Relaxed structures: C7H6ClN3O4S2

Biaxial strain was applied to C7H6ClN3O4S2 in the (001) plane. Positive strain is tensile. The atoms and the rest of the lattice relaxed, so that the only stress is the imposed one.

C7H6ClN3O4S2 (P1), relaxed in HSE06+D3 (VASP):
23
Lattice="0.7929 -4.8042 0.0413 6.3609 0.0133 0.0073 2.4324 -0.5627 8.5526" pbc="T T T"
Cl 2.924 -3.112 0.344
O 4.655 -0.766 1.308
S 6.619 -4.767 1.359
O 6.49 -3.362 1.555
H 6.986 -1.514 2.416
N 6.781 -0.52 2.478
H 1.998 -4.744 2.775
H 4.818 -2.84 3.022
C 4.166 -2.658 3.869
N 3.138 -3.431 4.029
H 5.407 -1.183 4.436
O 7.267 -2.545 4.573
N 4.532 -1.644 4.661
S 2.039 -3.178 5.173
O 8.148 -4.391 5.86
C 3.92 -1.353 5.862
C 2.787 -2.057 6.268
H 6.142 -4.656 6.446
C 5.241 -5.178 6.737
C 8.564 -1.782 7.504
H 7.692 -2.336 7.824
C 4.642 -4.9 7.948
C 2.714 -0.812 8.321

C7H6ClN3O4S2 (P1), +0.5% biaxial strain in the (001) plane, relaxed in HSE06+D3 (VASP):
23
Lattice="0.798 -4.8268 0.035 6.3902 0.0114 0.0264 2.4688 -0.5498 8.5276" pbc="T T T"
Cl 2.945 -3.141 0.333
O 4.697 -0.757 1.335
S 6.668 -4.782 1.377
O 6.541 -3.377 1.575
H 7.035 -1.508 2.436
N 6.827 -0.515 2.499
H 2.017 -4.758 2.777
H 4.824 -2.854 2.995
C 4.178 -2.667 3.846
N 3.143 -3.429 4.01
H 5.438 -1.207 4.409
O 7.305 -2.549 4.6
N 4.56 -1.658 4.638
S 2.057 -3.174 5.168
C 3.954 -1.358 5.84
O 8.209 -4.39 5.878
C 2.816 -2.049 6.251
H 6.196 -4.689 6.407
C 5.291 -5.204 6.703
C 8.627 -1.768 7.507
H 7.751 -2.313 7.83
C 4.695 -4.917 7.913
C 2.76 -0.797 8.299

C7H6ClN3O4S2 (P1), +0.5% biaxial strain in the (001) plane, relaxed in rVV10 (our DFT code):
23
Lattice="0.8022 -4.8153 0.0036 6.3868 0.0052 0.0126 2.4495 -0.4985 8.5069" pbc="T T T"
Cl 2.974 -3.095 0.312
S 6.639 -4.752 1.338
O 4.624 -0.74 1.315
O 6.527 -3.308 1.523
H 7.008 -1.506 2.455
N 6.776 -0.51 2.565
H 2.007 -4.736 2.777
H 4.819 -2.789 2.907
C 4.176 -2.625 3.774
N 3.158 -3.434 3.941
H 5.404 -1.102 4.31
O 7.255 -2.584 4.573
N 4.545 -1.598 4.575
S 2.062 -3.191 5.153
C 3.952 -1.313 5.801
O 8.245 -4.45 5.864
C 2.827 -2.035 6.239
H 6.188 -4.598 6.325
C 5.288 -5.128 6.632
C 8.63 -1.762 7.488
H 7.752 -2.316 7.817
C 4.694 -4.849 7.857
C 2.757 -0.757 8.286

C7H6ClN3O4S2 (P1), +0.5% biaxial strain in the (001) plane, relaxed in r2SCAN+D3(BJ) (our DFT code):
23
Lattice="0.7948 -4.8012 0.0119 6.3606 0.0106 0.0011 2.4237 -0.5122 8.4747" pbc="T T T"
Cl 2.928 -3.103 0.329
S 6.606 -4.751 1.322
O 4.627 -0.76 1.298
O 6.479 -3.329 1.501
H 6.973 -1.491 2.434
N 6.753 -0.5 2.512
H 1.99 -4.721 2.744
H 4.814 -2.784 2.93
C 4.165 -2.617 3.783
N 3.15 -3.411 3.945
H 5.384 -1.115 4.338
O 7.246 -2.564 4.52
N 4.522 -1.596 4.579
S 2.052 -3.175 5.118
O 8.192 -4.412 5.801
C 3.918 -1.315 5.788
C 2.796 -2.037 6.208
H 6.129 -4.591 6.327
C 5.237 -5.124 6.626
C 8.571 -1.765 7.438
C 4.638 -4.854 7.841
H 7.7 -2.32 7.76
C 2.715 -0.776 8.252

C7H6ClN3O4S2 (P1), +0.5% biaxial strain in the (001) plane, relaxed in r2SCAN+D3(BJ)-ATM (our DFT code):
23
Lattice="0.8043 -4.8027 0.0138 6.4035 0.0052 0.0084 2.4505 -0.5159 8.4988" pbc="T T T"
Cl 2.943 -3.117 0.341
S 6.652 -4.756 1.325
O 4.667 -0.767 1.301
O 6.521 -3.333 1.505
H 7.015 -1.49 2.435
N 6.794 -0.499 2.511
H 1.997 -4.715 2.737
H 4.869 -2.809 2.97
C 4.212 -2.634 3.815
N 3.184 -3.415 3.965
H 5.444 -1.148 4.386
O 7.327 -2.547 4.52
N 4.573 -1.618 4.615
S 2.076 -3.166 5.125
O 8.239 -4.404 5.816
C 3.955 -1.325 5.815
C 2.82 -2.033 6.223
H 6.186 -4.615 6.369
C 5.285 -5.139 6.66
C 8.63 -1.762 7.456
H 7.752 -2.31 7.771
C 4.677 -4.864 7.869
C 2.735 -0.775 8.269

C7H6ClN3O4S2 (P1), +1% biaxial strain in the (001) plane, relaxed in r2SCAN+D3(BJ) (our DFT code):
23
Lattice="0.7988 -4.8251 0.0078 6.3921 0.0107 0.0107 2.4487 -0.5051 8.45" pbc="T T T"
Cl 2.942 -3.127 0.319
S 6.644 -4.767 1.326
O 4.659 -0.75 1.305
O 6.52 -3.345 1.506
H 7.007 -1.486 2.44
N 6.784 -0.496 2.523
H 1.994 -4.741 2.744
H 4.833 -2.807 2.914
C 4.186 -2.634 3.768
N 3.168 -3.423 3.933
H 5.411 -1.131 4.313
O 7.298 -2.566 4.52
N 4.55 -1.613 4.56
S 2.072 -3.179 5.109
O 8.244 -4.412 5.809
C 3.946 -1.321 5.768
C 2.822 -2.036 6.191
H 6.168 -4.623 6.296
C 5.274 -5.151 6.597
C 8.628 -1.756 7.428
C 4.674 -4.872 7.811
H 7.755 -2.306 7.752
C 2.745 -0.766 8.229

C7H6ClN3O4S2 (P1), +1% biaxial strain in the (001) plane, relaxed in r2SCAN+D3(BJ)-ATM (our DFT code):
23
Lattice="0.8083 -4.8266 0.0085 6.4352 0.0053 0.019 2.4767 -0.5069 8.4711" pbc="T T T"
Cl 2.96 -3.139 0.326
S 6.695 -4.771 1.331
O 4.704 -0.757 1.311
O 6.567 -3.349 1.511
H 7.053 -1.484 2.445
N 6.83 -0.494 2.523
H 2.005 -4.734 2.737
H 4.882 -2.83 2.949
C 4.228 -2.65 3.796
N 3.196 -3.424 3.95
H 5.468 -1.164 4.356
O 7.374 -2.55 4.525
N 4.597 -1.633 4.592
S 2.094 -3.168 5.115
O 8.293 -4.403 5.824
C 3.983 -1.33 5.791
C 2.846 -2.03 6.203
H 6.225 -4.646 6.331
C 5.323 -5.166 6.624
C 8.691 -1.752 7.446
C 4.717 -4.882 7.833
H 7.811 -2.295 7.765
C 2.769 -0.762 8.243

C7H6ClN3O4S2 (P1), +1.5% biaxial strain in the (001) plane, relaxed in HSE06+D3 (VASP):
23
Lattice="0.806 -4.8747 0.0205 6.4533 0.0115 0.042 2.5133 -0.525 8.4642" pbc="T T T"
Cl 2.978 -3.195 0.305
S 6.749 -4.813 1.377
O 4.768 -0.738 1.351
O 6.626 -3.407 1.572
H 7.108 -1.493 2.452
N 6.897 -0.501 2.518
H 2.032 -4.792 2.766
H 4.854 -2.892 2.951
C 4.213 -2.693 3.803
N 3.17 -3.443 3.975
H 5.486 -1.235 4.346
O 7.4 -2.549 4.586
N 4.608 -1.683 4.587
S 2.091 -3.174 5.137
C 4.005 -1.363 5.785
O 8.308 -4.382 5.875
C 2.86 -2.04 6.203
H 6.267 -4.745 6.323
C 5.358 -5.252 6.622
C 8.738 -1.742 7.471
C 4.765 -4.949 7.83
H 7.858 -2.277 7.799
C 2.816 -0.768 8.238

C7H6ClN3O4S2 (P1), +1.5% biaxial strain in the (001) plane, relaxed in rVV10 (our DFT code):
23
Lattice="0.8102 -4.8632 -0.0109 6.4499 0.0053 0.023 2.4875 -0.4758 8.4403" pbc="T T T"
Cl 2.994 -3.132 0.276
S 6.715 -4.779 1.329
O 4.69 -0.716 1.32
O 6.609 -3.335 1.514
H 7.075 -1.49 2.46
N 6.839 -0.495 2.574
H 2.016 -4.77 2.765
H 4.852 -2.834 2.865
C 4.212 -2.658 3.731
N 3.183 -3.451 3.903
H 5.457 -1.141 4.254
O 7.35 -2.582 4.549
N 4.596 -1.632 4.527
S 2.093 -3.192 5.117
C 4.003 -1.324 5.747
O 8.337 -4.444 5.851
H 6.26 -4.663 6.244
C 2.868 -2.029 6.189
C 5.354 -5.182 6.553
C 8.734 -1.736 7.443
C 4.755 -4.879 7.771
H 7.851 -2.28 7.775
C 2.804 -0.726 8.219

C7H6ClN3O4S2 (P1), +1.5% biaxial strain in the (001) plane, relaxed in r2SCAN+D3(BJ) (our DFT code):
23
Lattice="0.8028 -4.8489 0.0009 6.4234 0.0107 0.0144 2.4658 -0.4946 8.4182" pbc="T T T"
Cl 2.955 -3.152 0.306
S 6.684 -4.783 1.323
O 4.696 -0.744 1.311
O 6.56 -3.361 1.501
H 7.044 -1.477 2.446
N 6.821 -0.487 2.526
H 2.004 -4.756 2.735
H 4.85 -2.829 2.896
C 4.202 -2.65 3.748
N 3.178 -3.431 3.915
H 5.435 -1.151 4.288
O 7.342 -2.566 4.504
N 4.572 -1.627 4.536
S 2.084 -3.179 5.089
C 3.968 -1.325 5.74
O 8.286 -4.408 5.799
C 2.838 -2.032 6.164
H 6.2 -4.654 6.257
C 5.302 -5.177 6.558
C 8.676 -1.743 7.404
H 7.801 -2.289 7.729
C 4.702 -4.89 7.77
C 2.765 -0.752 8.197

C7H6ClN3O4S2 (P1), +1.5% biaxial strain in the (001) plane, relaxed in r2SCAN+D3(BJ)-ATM (our DFT code):
23
Lattice="0.8124 -4.8504 0.0037 6.4668 0.0053 0.0247 2.4965 -0.4994 8.4449" pbc="T T T"
Cl 2.975 -3.169 0.319
S 6.734 -4.788 1.332
O 4.739 -0.751 1.319
O 6.608 -3.366 1.51
H 7.09 -1.477 2.451
N 6.865 -0.487 2.53
H 2.013 -4.751 2.731
H 4.898 -2.849 2.932
C 4.245 -2.663 3.778
N 3.208 -3.43 3.933
H 5.495 -1.184 4.335
O 7.419 -2.551 4.517
N 4.623 -1.649 4.573
S 2.109 -3.169 5.1
O 8.339 -4.401 5.819
C 4.008 -1.337 5.77
C 2.865 -2.028 6.182
H 6.263 -4.683 6.303
C 5.357 -5.196 6.596
C 8.741 -1.741 7.428
H 7.857 -2.278 7.747
C 4.749 -4.904 7.802
C 2.792 -0.753 8.218

C7H6ClN3O4S2 (P1), +1.5% biaxial strain in the (001) plane, other dimensions held, relaxed in HSE06+D3 (VASP):
23
Lattice="0.8059 -4.8748 0.0385 6.4541 0.0117 0.0075 2.4682 -0.5647 8.5459" pbc="T T T"
Cl 2.961 -3.193 0.332
S 6.735 -4.829 1.35
O 4.761 -0.764 1.3
O 6.601 -3.425 1.548
H 7.088 -1.506 2.419
N 6.886 -0.512 2.47
H 2.018 -4.803 2.772
H 4.87 -2.916 3.036
C 4.213 -2.715 3.876
N 3.164 -3.46 4.029
H 5.488 -1.271 4.453
O 7.396 -2.537 4.559
N 4.598 -1.706 4.669
S 2.062 -3.183 5.168
O 8.245 -4.392 5.859
C 3.975 -1.388 5.859
C 2.823 -2.064 6.258
H 6.231 -4.774 6.438
C 5.319 -5.282 6.726
C 8.692 -1.777 7.49
H 7.812 -2.318 7.81
C 4.713 -4.986 7.929
C 2.761 -0.809 8.306

C7H6ClN3O4S2 (P1), +1.5% biaxial strain in the (001) plane, other dimensions held, relaxed in rVV10 (our DFT code):
23
Lattice="0.8102 -4.8632 0.0018 6.4508 0.0053 -0.0026 2.4539 -0.5038 8.5334" pbc="T T T"
Cl 2.984 -3.151 0.31
S 6.697 -4.797 1.306
O 4.683 -0.751 1.284
O 6.576 -3.355 1.491
H 7.061 -1.499 2.435
N 6.829 -0.502 2.536
H 2.004 -4.776 2.761
H 4.878 -2.841 2.955
C 4.222 -2.665 3.811
N 3.186 -3.455 3.96
H 5.469 -1.164 4.371
O 7.352 -2.568 4.536
N 4.596 -1.643 4.618
S 2.074 -3.193 5.154
C 3.982 -1.34 5.831
O 8.292 -4.447 5.851
C 2.836 -2.041 6.25
H 6.239 -4.688 6.371
C 5.328 -5.207 6.665
C 8.69 -1.756 7.476
H 7.801 -2.3 7.795
C 4.714 -4.913 7.879
C 2.756 -0.758 8.296

C7H6ClN3O4S2 (P1), +1.5% biaxial strain in the (001) plane, other dimensions held, relaxed in r2SCAN+D3(BJ) (our DFT code):
23
Lattice="0.8028 -4.849 0.0164 6.4243 0.0108 -0.0071 2.4375 -0.527 8.5017" pbc="T T T"
Cl 2.948 -3.164 0.336
S 6.673 -4.799 1.309
O 4.692 -0.769 1.278
O 6.54 -3.377 1.49
H 7.033 -1.488 2.423
N 6.814 -0.497 2.495
H 1.994 -4.765 2.741
H 4.863 -2.837 2.972
C 4.205 -2.659 3.817
N 3.175 -3.437 3.967
H 5.442 -1.176 4.388
O 7.34 -2.558 4.505
N 4.569 -1.643 4.616
S 2.066 -3.185 5.127
O 8.248 -4.417 5.804
C 3.95 -1.346 5.816
C 2.812 -2.05 6.223
H 6.183 -4.684 6.372
C 5.281 -5.206 6.662
C 8.643 -1.77 7.44
H 7.765 -2.317 7.756
C 4.671 -4.926 7.87
C 2.728 -0.788 8.268

C7H6ClN3O4S2 (P1), +1.5% biaxial strain in the (001) plane, other dimensions held, relaxed in r2SCAN+D3(BJ)-ATM (our DFT code):
23
Lattice="0.8123 -4.8505 0.0168 6.4677 0.0054 0.0017 2.4662 -0.5276 8.524" pbc="T T T"
Cl 2.966 -3.178 0.344
S 6.72 -4.8 1.312
O 4.732 -0.771 1.28
O 6.585 -3.379 1.492
H 7.073 -1.486 2.425
N 6.853 -0.495 2.496
H 1.999 -4.759 2.733
H 4.914 -2.86 3.008
C 4.249 -2.675 3.846
N 3.206 -3.436 3.983
H 5.504 -1.212 4.435
O 7.419 -2.539 4.511
N 4.622 -1.665 4.652
S 2.091 -3.172 5.135
O 8.299 -4.407 5.819
C 3.991 -1.356 5.843
C 2.839 -2.044 6.237
H 6.246 -4.712 6.413
C 5.335 -5.224 6.694
C 8.705 -1.762 7.457
H 7.818 -2.299 7.766
C 4.715 -4.935 7.895
C 2.752 -0.783 8.283
